BiTeSe (C2/m)

The starting structure is a calculated one from the Alexandria database (agm005684015).

VASP relaxed the cell in PBEsol, with PBE PAW potentials (Se, Te, Bi_d), a 450 eV cutoff, Gaussian smearing of 0.02 eV.

Computing times, on virtual CPUs of a shared Intel Xeon server
Method | k-points | One run
PBEsol (VASP) | 6×4×6 | 95 s on 1 CPU
MVS (VASP) | 6×4×6 | 3.8 min on 1 CPU
One run is the wall time to compute the 6-atom cell from scratch, at fixed geometry with those k-points, plus any analysis of its bands, orbitals and charges, which differs between methods.

The crystal is monoclinic (C2/m). Its primitive cell in POSCAR format:
BiTeSe
1.0
0 4.2977 0
-0.9706 0 5.7556
7.5087 -2.1489 0.5258
Se Te Bi
2 2 2
Direct
0.1868 0.728 0.3736
0.8132 0.272 0.6264
0.474 0.7617 0.9481
0.526 0.2383 0.0519
0.177 0.2424 0.3539
0.823 0.7576 0.6461

Bi has 4 Se at 2.82 to 3.02 and 2 Te at 3.13 Å.

At 0 K, PBEsol finds no imaginary vibration at the zone centre.

Property | PBEsol
Formation energy (eV/atom) | −0.208
Volume per atom (Å³) | 31.32
Bulk modulus (GPa) | 29
Shear modulus (GPa) | 13
Debye temperature from elasticity (K) | 142

It has no band gap in PBEsol. r2SCAN in the program VASP has no result, as it relaxes the crystal to another structure. The machine-learned potential PET-MAD-S 1.6 has no result, as it relaxes the crystal to another structure.